Trigonal Sb3AlPAs3 from first principles

This crystal was derived from In3AlPAs3 (R3m; itself made from InAs by substitution) by replacing In by Sb.

Our DFT code relaxed the cell in PBEsol, with our DFT code's soft PAW datasets, plane waves to 420 eV, Gaussian smearing of 0.02 eV. A copy was also relaxed with the machine-learned potential PET-OMAD-S.

Computing times, on virtual CPUs of a shared AMD EPYC server
Method | k-points | One run
PBEsol (our DFT code) | 7×7×7 | 79 s on 1 CPU
r2SCAN (our DFT code) | 7×7×7 | 56 s on 1 CPU
TM (VASP) | 7×7×7 | not given
HSE06 (VASP) | 4×4×4 | not given
PET-OMAD-S | n/a | under 1 s on 1 CPU
One run is the wall time to compute the 8-atom cell from scratch, at fixed geometry with those k-points, plus any analysis of its bands, orbitals and charges, which differs between methods.

The cell's proportions changed by 38% as it relaxed. A machine-learned potential finds that this structure, once disturbed, distorts and gains at least 33 meV per atom. The formation energy's elemental references include orthorhombic P.

The crystal is trigonal (R3m). Its primitive cell in JSON:
{"lattice_angstrom": [[3.3767, 0.0, 1.9495], [0.0, 0.0, 3.899], [-1.1256, -17.636, -1.9495]], "species": ["Al", "P", "As", "As", "As", "Sb", "Sb", "Sb"], "fractional": [[0.0608, 0.0608, 0.1825], [0.2535, 0.2535, 0.7604], [0.0126, 0.0126, 0.0379], [0.4979, 0.4979, 0.4936], [0.7423, 0.7423, 0.2269], [0.3185, 0.3185, 0.9555], [0.5612, 0.5612, 0.6837], [0.8032, 0.8032, 0.4096]]}

Formation energy (eV/atom): PBEsol gives 0.112, PET-OMAD-S gives 0.094
Volume per atom (Å³): PBEsol gives 29.02, PET-OMAD-S gives 30.68

It has no band gap in PBEsol. r2SCAN in our DFT code disagrees on the band gap, giving 0.33 eV. The hybrid r2SCAN0 in our DFT code has no result, as its electronic state failed the program's own checks. The hybrid HSE06 in our DFT code has no result, as it relaxes the crystal to another structure.

At 0 K, PBEsol finds a vibration that is very soft or unstable. In PBEsol it is unstable against its elements.